Relaxed structures: TiTaAl2

One point defect at a time was put into TiTaAl2: Al vacancy (next to 4 Al, 6 Ta and 2 Ti); Ta vacancy (site 3 of 3). The perfect cell has 24 atoms. Its lattice was held, and the atoms relaxed.

A neutral Al vacancy (next to 4 Al, 6 Ta and 2 Ti) in TiTaAl2 (Amm2), 24-atom cell, relaxed in PBEsol (GPAW):
23
Lattice="0 5.6039 0 5.6083 0 0 -2.8041 -2.8019 -12.3022" pbc="T T T"
Al 2.804 -1.404 -10.25
Al 0 1.399 -10.25
Al 2.804 1.397 -10.25
Al 0 -1.406 -10.25
Ti -1.403 -0.001 -8.174
Ti 1.403 -0.001 -8.174
Ti -1.4 2.802 -8.173
Ti 1.4 2.802 -8.173
Al 0 1.408 -6.136
Al 2.804 1.407 -6.139
Al 0 4.203 -6.127
Al 2.804 4.199 -6.135
Ta 1.398 0.012 -4.091
Ta 4.21 0.012 -4.091
Ti 1.406 2.813 -4.101
Ti 4.202 2.813 -4.101
Al 0 1.388 -2.062
Al 2.804 1.408 -2.07
Al 2.804 4.198 -2.066
Ta 1.397 2.8 -0.033
Ta 4.212 2.8 -0.033
Ta 1.398 5.592 -0.033
Ta 4.21 5.592 -0.033

A neutral Ta vacancy (site 3 of 3) in TiTaAl2 (Amm2), 24-atom cell, relaxed in PBEsol (GPAW):
23
Lattice="0 5.6039 0 5.6083 0 0 -2.8041 -2.8019 -12.3022" pbc="T T T"
Ta -1.402 0 -12.293
Ta 1.402 2.802 -12.296
Al 0.001 -1.402 -10.223
Al 2.803 -1.402 -10.223
Al 0.001 1.402 -10.223
Al 2.803 1.402 -10.223
Ti -1.402 0 -8.202
Ti 1.402 2.802 -8.179
Ti 1.402 0 -8.11
Ti -1.402 2.802 -8.091
Al -0.008 -1.39 -6.112
Al 2.812 -1.39 -6.112
Al -0.008 1.39 -6.112
Al 2.812 1.39 -6.112
Ta 1.402 0 -4.126
Ti 1.402 2.802 -4.132
Ti 4.206 2.802 -4.126
Al -0.006 1.388 -2.119
Al 2.811 1.388 -2.119
Al -0.006 4.216 -2.119
Al 2.811 4.216 -2.119
Ta 4.206 2.802 -0.063
Ta 1.402 0 -0.047
